Cubic Ta3TiRh4Cu16 from first principles

Ta3TiRh4Cu16 was built from NbRhCu4 (F-43m) by replacing Nb by Ta, then replacing 25% of the Ta by Ti in an ordered pattern.

How was it computed?
Structure relaxed by r2SCAN in the program VASP. Relaxed separately: the machine-learned potential PET-OMat-S.

Computing times, on virtual CPUs of a shared Intel Xeon server
Method | k-points | One run
r2SCAN (VASP) | 5×5×5 | not given
r2SCAN (GPAW) | 5×5×5 | 24 min on 8 CPUs
PET-OMat-S | n/a | under 1 s on 1 CPU
One run is the wall time to compute the 24-atom cell from scratch, at fixed geometry with those k-points, plus any analysis of its bands, orbitals and charges, which differs between methods.

The density of states is a broadened average over interpolated bands, and can be 20% or more from the value at the Fermi level itself.

Where are the atoms?
Cubic, P-43m (No. 215), with a = 6.710 Å
Cu 4e (0.375, 0.375, 0.625), 12i (0.124, 0.124, 0.626)
Ti 1a (0, 0, 0)
Ta 3c (0, 1/2, 1/2)
Rh 4e (0.253, 0.253, 0.253)

What does the calculation predict?
Method | Formation energy (eV/atom) | Volume per atom (Å³) | Bulk modulus (GPa) | Density of states within 0.4 eV of E_F (states/eV per atom)
r2SCAN | −0.158 | 12.59 | n/a | 0.45
PET-OMat-S | −0.124 | 12.90 | 178 | n/a

It has no band gap in r2SCAN.

What is known of its stability?
At 0 K, PET-OMat-S finds no imaginary vibration at the zone centre. Its r2SCAN energy of mixing from TaRhCu4 and TiRhCu4 in the F-43m structure is −4 meV/atom.